Relaxed structures: Ga8SnGeO16

Biaxial strain was applied to Ga8SnGeO16 in the (010) plane. Positive strain is tensile. Indices refer to the conventional cell of the ordered crystal (P-1). The atoms and the rest of the lattice relaxed, so that the only stress is the imposed one.

Ga8SnGeO16 (P-1), relaxed in PBEsol (Quantum ESPRESSO):
{"group": "P-1", "cell": {"a": 6.119, "b": 6.28, "c": 8.047, "alpha": 81.86, "beta": 79.07, "gamma": 75.92}, "sites": [["Ga", "2i", 0.1229, 0.1558, 0.3634], ["Ga", "2i", 0.2352, 0.3607, 0.7101], ["Ga", "2i", 0.2705, 0.6421, 0.2884], ["Ga", "2i", 0.3823, 0.8451, 0.6369], ["Ge", "1d", 0.5, 0, 0], ["O", "2i", 0.0542, 0.4789, 0.3076], ["O", "2i", 0.086, 0.8844, 0.7718], ["O", "2i", 0.1772, 0.8316, 0.4599], ["O", "2i", 0.2361, 0.1997, 0.9217], ["O", "2i", 0.2975, 0.8007, 0.076], ["O", "2i", 0.3234, 0.17, 0.5364], ["O", "2i", 0.4186, 0.1087, 0.216], ["O", "2i", 0.4478, 0.527, 0.685], ["Sn", "1a", 0, 0, 0]]}

Ga8SnGeO16 (P-1), -1% biaxial strain in the (010) plane, relaxed in r2SCAN (VASP):
{"group": "P-1", "cell": {"a": 6.055, "b": 6.359, "c": 7.964, "alpha": 82.19, "beta": 79.07, "gamma": 76.24}, "sites": [["Ga", "2i", 0.1223, 0.1568, 0.3646], ["Ga", "2i", 0.2346, 0.3618, 0.7115], ["Ga", "2i", 0.2711, 0.6405, 0.2872], ["Ga", "2i", 0.383, 0.8432, 0.6357], ["Ge", "1d", 0.5, 0, 0], ["O", "2i", 0.0546, 0.4767, 0.3078], ["O", "2i", 0.0861, 0.8829, 0.7727], ["O", "2i", 0.1775, 0.832, 0.4581], ["O", "2i", 0.2364, 0.1972, 0.9215], ["O", "2i", 0.2965, 0.8031, 0.0764], ["O", "2i", 0.3231, 0.1696, 0.5381], ["O", "2i", 0.4187, 0.1094, 0.2154], ["O", "2i", 0.4472, 0.5288, 0.6853], ["Sn", "1a", 0, 0, 0]]}

Ga8SnGeO16 (P-1), -1% biaxial strain in the (010) plane, relaxed in PBEsol (Quantum ESPRESSO):
{"group": "P-1", "cell": {"a": 6.057, "b": 6.35, "c": 7.966, "alpha": 81.98, "beta": 79.07, "gamma": 76.22}, "sites": [["Ga", "2i", 0.1222, 0.1574, 0.3642], ["Ga", "2i", 0.235, 0.3613, 0.7101], ["Ga", "2i", 0.2705, 0.6417, 0.2884], ["Ga", "2i", 0.383, 0.8432, 0.6361], ["Ge", "1d", 0.5, 0, 0], ["O", "2i", 0.0545, 0.4779, 0.3078], ["O", "2i", 0.0867, 0.8809, 0.7726], ["O", "2i", 0.1771, 0.8324, 0.4588], ["O", "2i", 0.2365, 0.1984, 0.9214], ["O", "2i", 0.2972, 0.802, 0.0762], ["O", "2i", 0.3232, 0.1693, 0.5376], ["O", "2i", 0.4183, 0.1102, 0.2157], ["O", "2i", 0.4477, 0.5279, 0.6849], ["Sn", "1a", 0, 0, 0]]}

Ga8SnGeO16 (P-1), -2% biaxial strain in the (010) plane, relaxed in r2SCAN (VASP):
{"group": "P-1", "cell": {"a": 5.994, "b": 6.431, "c": 7.884, "alpha": 82.27, "beta": 79.07, "gamma": 76.54}, "sites": [["Ga", "2i", 0.1213, 0.1596, 0.3654], ["Ga", "2i", 0.2345, 0.3624, 0.7116], ["Ga", "2i", 0.2712, 0.6406, 0.2871], ["Ga", "2i", 0.3836, 0.8413, 0.6351], ["Ge", "1d", 0.5, 0, 0], ["O", "2i", 0.055, 0.4762, 0.3077], ["O", "2i", 0.0866, 0.8797, 0.7735], ["O", "2i", 0.1775, 0.8325, 0.4571], ["O", "2i", 0.2369, 0.1958, 0.921], ["O", "2i", 0.2962, 0.8044, 0.0766], ["O", "2i", 0.3228, 0.1694, 0.5393], ["O", "2i", 0.4182, 0.1105, 0.2152], ["O", "2i", 0.4472, 0.5297, 0.6856], ["Sn", "1a", 0, 0, 0]]}

Ga8SnGeO16 (P-1), -2% biaxial strain in the (010) plane, relaxed in PBEsol (Quantum ESPRESSO):
{"group": "P-1", "cell": {"a": 5.996, "b": 6.422, "c": 7.886, "alpha": 82.07, "beta": 79.07, "gamma": 76.52}, "sites": [["Ga", "2i", 0.1216, 0.1592, 0.3649], ["Ga", "2i", 0.2348, 0.3619, 0.7102], ["Ga", "2i", 0.2705, 0.6413, 0.2884], ["Ga", "2i", 0.3837, 0.8411, 0.6354], ["Ge", "1d", 0.5, 0, 0], ["O", "2i", 0.0548, 0.477, 0.3078], ["O", "2i", 0.0874, 0.8772, 0.7735], ["O", "2i", 0.177, 0.833, 0.4577], ["O", "2i", 0.2371, 0.197, 0.921], ["O", "2i", 0.2969, 0.8033, 0.0766], ["O", "2i", 0.3229, 0.1688, 0.5388], ["O", "2i", 0.418, 0.1115, 0.2155], ["O", "2i", 0.4477, 0.5287, 0.685], ["Sn", "1a", 0, 0, 0]]}

Ga8SnGeO16 (P-1), -3% biaxial strain in the (010) plane, relaxed in r2SCAN (VASP):
{"group": "P-1", "cell": {"a": 5.933, "b": 6.505, "c": 7.803, "alpha": 82.33, "beta": 79.07, "gamma": 76.83}, "sites": [["Ga", "2i", 0.1207, 0.1613, 0.366], ["Ga", "2i", 0.2341, 0.363, 0.7116], ["Ga", "2i", 0.2712, 0.64, 0.2868], ["Ga", "2i", 0.3843, 0.8389, 0.6342], ["Ge", "1d", 0.5, 0, 0], ["O", "2i", 0.0555, 0.4749, 0.3074], ["O", "2i", 0.0872, 0.8767, 0.7743], ["O", "2i", 0.1775, 0.8325, 0.4559], ["O", "2i", 0.2374, 0.1945, 0.9205], ["O", "2i", 0.2958, 0.8057, 0.0769], ["O", "2i", 0.3223, 0.1692, 0.5406], ["O", "2i", 0.4181, 0.1114, 0.2151], ["O", "2i", 0.4471, 0.5304, 0.6858], ["Sn", "1a", 0, 0, 0]]}

Ga8SnGeO16 (P-1), -3% biaxial strain in the (010) plane, relaxed in PBEsol (Quantum ESPRESSO):
{"group": "P-1", "cell": {"a": 5.935, "b": 6.495, "c": 7.805, "alpha": 82.12, "beta": 79.07, "gamma": 76.81}, "sites": [["Ga", "2i", 0.1209, 0.1612, 0.3655], ["Ga", "2i", 0.2346, 0.3626, 0.7104], ["Ga", "2i", 0.2706, 0.6408, 0.2885], ["Ga", "2i", 0.3844, 0.8391, 0.6346], ["Ge", "1d", 0.5, 0, 0], ["O", "2i", 0.0552, 0.476, 0.3077], ["O", "2i", 0.088, 0.8737, 0.7746], ["O", "2i", 0.1769, 0.8336, 0.4563], ["O", "2i", 0.2375, 0.1957, 0.9206], ["O", "2i", 0.2965, 0.8046, 0.077], ["O", "2i", 0.3224, 0.1684, 0.5403], ["O", "2i", 0.4178, 0.1126, 0.2153], ["O", "2i", 0.4476, 0.5295, 0.6851], ["Sn", "1a", 0, 0, 0]]}

Ga8SnGeO16 (P-1), -3% biaxial strain in the (010) plane, other dimensions held, relaxed in r2SCAN (VASP):
{"group": "P-1", "cell": {"a": 5.933, "b": 6.281, "c": 7.803, "alpha": 82.25, "beta": 79.07, "gamma": 76.35}, "sites": [["Ga", "2i", 0.1217, 0.1569, 0.3668], ["Ga", "2i", 0.2332, 0.3646, 0.7148], ["Ga", "2i", 0.2721, 0.639, 0.2839], ["Ga", "2i", 0.3834, 0.8443, 0.6335], ["Ge", "1d", 0.5, 0, 0], ["O", "2i", 0.0565, 0.4722, 0.3059], ["O", "2i", 0.0856, 0.8868, 0.7711], ["O", "2i", 0.178, 0.8302, 0.4565], ["O", "2i", 0.2334, 0.2041, 0.9279], ["O", "2i", 0.3002, 0.7962, 0.0697], ["O", "2i", 0.3218, 0.1713, 0.5405], ["O", "2i", 0.4197, 0.1022, 0.2176], ["O", "2i", 0.4465, 0.533, 0.6863], ["Sn", "1a", 0, 0, 0]]}

Ga8SnGeO16 (P-1), -3% biaxial strain in the (010) plane, other dimensions held, relaxed in PBEsol (Quantum ESPRESSO):
{"group": "P-1", "cell": {"a": 5.935, "b": 6.267, "c": 7.805, "alpha": 82.09, "beta": 79.07, "gamma": 76.32}, "sites": [["Ga", "2i", 0.1217, 0.1573, 0.3666], ["Ga", "2i", 0.2334, 0.3638, 0.7139], ["Ga", "2i", 0.2718, 0.6401, 0.2846], ["Ga", "2i", 0.3835, 0.8442, 0.6337], ["Ge", "1d", 0.5, 0, 0], ["O", "2i", 0.0565, 0.4733, 0.3053], ["O", "2i", 0.086, 0.8855, 0.7707], ["O", "2i", 0.1776, 0.8303, 0.4572], ["O", "2i", 0.2333, 0.2059, 0.9285], ["O", "2i", 0.3013, 0.7944, 0.0689], ["O", "2i", 0.3219, 0.1712, 0.5399], ["O", "2i", 0.4195, 0.1019, 0.2183], ["O", "2i", 0.4467, 0.5321, 0.6862], ["Sn", "1a", 0, 0, 0]]}
